Relaxed structures: TeO2

Shear strain was applied to TeO2 between [010] and [001]. The strain is the decrease of the right angle between them, in hundredths of a radian. Only the atoms relaxed in the strained cells.

TeO2 (P212121), relaxed in LDA (VASP) (doubtful: it relaxed to a cell whose proportions differ from the given one's by over 8%):
{"group": "P2_12_12_1", "cell": {"a": 4.072, "b": 4.913, "c": 8.271}, "sites": [["O", "4a", 0.2071, 0.22, 0.208], ["O", "4a", 0.2299, 0.3531, 0.5447], ["Te", "4a", 0.1782, 0.0194, 0.3995]]}

TeO2 (P212121), relaxed in N12 (VASP):
{"group": "P2_12_12_1", "cell": {"a": 4.387, "b": 4.961, "c": 8.722}, "sites": [["O", "4a", 0.1604, 0.2447, 0.2209], ["O", "4a", 0.2188, 0.3587, 0.5385], ["Te", "4a", 0.1172, 0.0372, 0.3972]]}

TeO2 (P212121), relaxed in optB88-vdW (CP2K) (doubtful: it relaxed to a cell whose proportions differ from the given one's by over 8%):
{"group": "P2_12_12_1", "cell": {"a": 4.332, "b": 5.108, "c": 8.504}, "sites": [["O", "4a", 0.1909, 0.2146, 0.2047], ["O", "4a", 0.2338, 0.3607, 0.5387], ["Te", "4a", 0.1581, 0.0266, 0.3985]]}

TeO2 (P212121), +1.5% shear strain between [010] and [001], relaxed in r2SCAN (our DFT code):
{"group": "P2_1", "cell": {"a": 4.883, "b": 4.434, "c": 8.784, "beta": 90.86}, "sites": [["O", "2a", 0.0033, 0.6735, 0.2256], ["O", "2a", 0.1062, 0.2242, 0.4599], ["O", "2a", 0.3918, 0.2729, 0.9609], ["O", "2a", 0.4962, 0.8315, 0.7235], ["Te", "2a", 0.2185, 0.6178, 0.3995], ["Te", "2a", 0.2828, 0.8802, 0.8955]]}

TeO2 (P212121), +1.5% shear strain between [010] and [001], relaxed in PBEsol (our DFT code):
{"group": "P2_1", "cell": {"a": 4.941, "b": 4.294, "c": 8.566, "beta": 90.86}, "sites": [["O", "2a", 0.0206, 0.6824, 0.2156], ["O", "2a", 0.1089, 0.2207, 0.4599], ["O", "2a", 0.3899, 0.2773, 0.96], ["O", "2a", 0.4788, 0.8209, 0.7137], ["Te", "2a", 0.2223, 0.6367, 0.4004], ["Te", "2a", 0.2787, 0.8619, 0.8964]]}

TeO2 (P212121), +1.5% shear strain between [010] and [001], relaxed in LDA (VASP) (doubtful: it relaxed to a cell whose proportions differ from the given one's by over 8%):
{"group": "P2_1", "cell": {"a": 4.946, "b": 4.032, "c": 8.229, "beta": 90.86}, "sites": [["O", "2a", 0.03, 0.7153, 0.2073], ["O", "2a", 0.1009, 0.2327, 0.4544], ["O", "2a", 0.3997, 0.2668, 0.9529], ["O", "2a", 0.4686, 0.7851, 0.7064], ["Te", "2a", 0.2298, 0.6907, 0.401], ["Te", "2a", 0.2703, 0.8095, 0.8977]]}

TeO2 (P212121), +1.5% shear strain between [010] and [001], relaxed in N12 (VASP):
{"group": "P2_1", "cell": {"a": 4.962, "b": 4.386, "c": 8.726, "beta": 90.86}, "sites": [["O", "2a", 0.0046, 0.6629, 0.2223], ["O", "2a", 0.1077, 0.217, 0.461], ["O", "2a", 0.3905, 0.28, 0.9617], ["O", "2a", 0.4947, 0.842, 0.7199], ["Te", "2a", 0.2134, 0.616, 0.3992], ["Te", "2a", 0.288, 0.8821, 0.8951]]}

TeO2 (P212121), +1.5% shear strain between [010] and [001], relaxed in optB88-vdW (CP2K) (doubtful: it relaxed to a cell whose proportions differ from the given one's by over 8%):
{"group": "P2_1", "cell": {"a": 5.11, "b": 4.33, "c": 8.501, "beta": 90.86}, "sites": [["O", "2a", 0.0356, 0.692, 0.205], ["O", "2a", 0.1101, 0.2335, 0.4614], ["O", "2a", 0.3893, 0.2655, 0.9609], ["O", "2a", 0.4638, 0.8094, 0.7042], ["Te", "2a", 0.2235, 0.6586, 0.4001], ["Te", "2a", 0.2768, 0.841, 0.8969]]}

TeO2 (P212121), +3% shear strain between [010] and [001], relaxed in r2SCAN (our DFT code):
{"group": "P2_1", "cell": {"a": 4.883, "b": 4.434, "c": 8.785, "beta": 91.72}, "sites": [["O", "2a", 0.0028, 0.6761, 0.2268], ["O", "2a", 0.1051, 0.2229, 0.4593], ["O", "2a", 0.3909, 0.2712, 0.9614], ["O", "2a", 0.4962, 0.8339, 0.7225], ["Te", "2a", 0.219, 0.6169, 0.4015], ["Te", "2a", 0.2835, 0.879, 0.8935]]}

TeO2 (P212121), +3% shear strain between [010] and [001], relaxed in PBEsol (our DFT code):
{"group": "P2_1", "cell": {"a": 4.941, "b": 4.294, "c": 8.567, "beta": 91.72}, "sites": [["O", "2a", 0.0202, 0.6842, 0.2166], ["O", "2a", 0.1082, 0.22, 0.4598], ["O", "2a", 0.3894, 0.2761, 0.96], ["O", "2a", 0.4786, 0.8223, 0.7128], ["Te", "2a", 0.2227, 0.6364, 0.4024], ["Te", "2a", 0.2792, 0.861, 0.8945]]}

TeO2 (P212121), +3% shear strain between [010] and [001], relaxed in LDA (VASP) (doubtful: it relaxed to a cell whose proportions differ from the given one's by over 8%):
{"group": "P2_1", "cell": {"a": 4.947, "b": 4.032, "c": 8.229, "beta": 91.72}, "sites": [["O", "2a", 0.0296, 0.7162, 0.2078], ["O", "2a", 0.1014, 0.2327, 0.4551], ["O", "2a", 0.3998, 0.2659, 0.9521], ["O", "2a", 0.4671, 0.7842, 0.7058], ["Te", "2a", 0.2297, 0.6928, 0.403], ["Te", "2a", 0.2702, 0.8082, 0.8962]]}

TeO2 (P212121), +3% shear strain between [010] and [001], relaxed in N12 (VASP):
{"group": "P2_1", "cell": {"a": 4.962, "b": 4.386, "c": 8.727, "beta": 91.72}, "sites": [["O", "2a", 0.004, 0.6655, 0.2236], ["O", "2a", 0.1066, 0.2156, 0.4605], ["O", "2a", 0.3895, 0.2783, 0.9622], ["O", "2a", 0.4947, 0.8443, 0.7188], ["Te", "2a", 0.214, 0.6152, 0.4013], ["Te", "2a", 0.2888, 0.881, 0.893]]}

TeO2 (P212121), +3% shear strain between [010] and [001], relaxed in optB88-vdW (CP2K) (doubtful: it relaxed to a cell whose proportions differ from the given one's by over 8%):
{"group": "P2_1", "cell": {"a": 5.111, "b": 4.33, "c": 8.502, "beta": 91.72}, "sites": [["O", "2a", 0.0354, 0.6928, 0.2054], ["O", "2a", 0.11, 0.2338, 0.4619], ["O", "2a", 0.3891, 0.2645, 0.9606], ["O", "2a", 0.4636, 0.8098, 0.7037], ["Te", "2a", 0.2237, 0.6591, 0.4018], ["Te", "2a", 0.277, 0.8401, 0.8952]]}

TeO2 (P212121), +4.5% shear strain between [010] and [001], relaxed in r2SCAN (our DFT code) (doubtful: two programs disagree under PBEsol):
{"group": "P2_1", "cell": {"a": 4.884, "b": 4.434, "c": 8.786, "beta": 92.58}, "sites": [["O", "2a", 0.0021, 0.6786, 0.228], ["O", "2a", 0.1041, 0.2218, 0.4588], ["O", "2a", 0.3901, 0.2694, 0.9619], ["O", "2a", 0.4965, 0.8363, 0.7216], ["Te", "2a", 0.2196, 0.6162, 0.4034], ["Te", "2a", 0.2842, 0.8778, 0.8915]]}

TeO2 (P212121), +4.5% shear strain between [010] and [001], relaxed in PBEsol (our DFT code) (doubtful: two programs disagree under PBEsol):
{"group": "P2_1", "cell": {"a": 4.942, "b": 4.294, "c": 8.568, "beta": 92.58}, "sites": [["O", "2a", 0.0196, 0.6862, 0.2176], ["O", "2a", 0.1074, 0.2194, 0.4598], ["O", "2a", 0.389, 0.2747, 0.9599], ["O", "2a", 0.4785, 0.8236, 0.712], ["Te", "2a", 0.2231, 0.6362, 0.4043], ["Te", "2a", 0.2797, 0.8599, 0.8925]]}

TeO2 (P212121), +4.5% shear strain between [010] and [001], relaxed in LDA (VASP) (doubtful: it relaxed to a cell whose proportions differ from the given one's by over 8%):
{"group": "P2_1", "cell": {"a": 4.947, "b": 4.032, "c": 8.231, "beta": 92.58}, "sites": [["O", "2a", 0.0293, 0.7168, 0.2083], ["O", "2a", 0.1017, 0.2331, 0.456], ["O", "2a", 0.4001, 0.2652, 0.9513], ["O", "2a", 0.4657, 0.7833, 0.7054], ["Te", "2a", 0.2298, 0.6944, 0.4049], ["Te", "2a", 0.2701, 0.8072, 0.8947]]}

TeO2 (P212121), +4.5% shear strain between [010] and [001], relaxed in N12 (VASP):
{"group": "P2_1", "cell": {"a": 4.963, "b": 4.386, "c": 8.728, "beta": 92.58}, "sites": [["O", "2a", 0.0032, 0.6683, 0.225], ["O", "2a", 0.1053, 0.2141, 0.4599], ["O", "2a", 0.3893, 0.2771, 0.962], ["O", "2a", 0.4951, 0.8462, 0.7179], ["Te", "2a", 0.2147, 0.6141, 0.4034], ["Te", "2a", 0.2896, 0.8802, 0.8908]]}

TeO2 (P212121), +4.5% shear strain between [010] and [001], relaxed in optB88-vdW (CP2K) (doubtful: it relaxed to a cell whose proportions differ from the given one's by over 8%):
{"group": "P2_1", "cell": {"a": 5.111, "b": 4.33, "c": 8.503, "beta": 92.58}, "sites": [["O", "2a", 0.035, 0.6939, 0.2059], ["O", "2a", 0.1096, 0.2339, 0.4621], ["O", "2a", 0.389, 0.2634, 0.9602], ["O", "2a", 0.4634, 0.8098, 0.7034], ["Te", "2a", 0.2237, 0.6599, 0.4035], ["Te", "2a", 0.2771, 0.8391, 0.8936]]}
